Relaxed structures: PdAg2

Hydrostatic pressure was applied to PdAg2. The atoms and the lattice relaxed at each pressure.

PdAg2 (Immm), relaxed in PBE (VASP):
{"group": "Immm", "cell": {"a": 2.904, "b": 4.033, "c": 8.64}, "sites": [["Ag", "4i", 0, 0, 0.335], ["Pd", "2a", 0, 0, 0]]}

PdAg2 (Immm), at 3 GPa, relaxed in PBE (VASP):
{"group": "Immm", "cell": {"a": 2.879, "b": 4.002, "c": 8.569}, "sites": [["Ag", "4i", 0, 0, 0.3348], ["Pd", "2a", 0, 0, 0]]}

PdAg2 (Immm), at 6 GPa, relaxed in PBE (VASP):
{"group": "Immm", "cell": {"a": 2.857, "b": 3.975, "c": 8.506}, "sites": [["Ag", "4i", 0, 0, 0.3346], ["Pd", "2a", 0, 0, 0]]}

PdAg2 (Immm), at 9 GPa, relaxed in PBE (VASP):
{"group": "Immm", "cell": {"a": 2.837, "b": 3.951, "c": 8.451}, "sites": [["Ag", "4i", 0, 0, 0.3345], ["Pd", "2a", 0, 0, 0]]}
